Relaxed structures: TiNbN2

In TiNbN2, a fraction x of the N atoms was replaced by C. Every composition used one cell of 8 atoms with 4 of these sites, and the atoms and the lattice relaxed.

Ti2Nb2CN3 (I4/mmm), relaxed in PBEsol (VASP):
{"group": "I4/mmm", "cell": {"a": 4.328, "c": 8.621}, "sites": [["C", "2a", 0, 0, 0], ["N", "2b", 0, 0, 0.5], ["N", "4d", 0, 0.5, 0.25], ["Nb", "4c", 0, 0.5, 0], ["Ti", "4e", 0, 0, 0.2452]]}
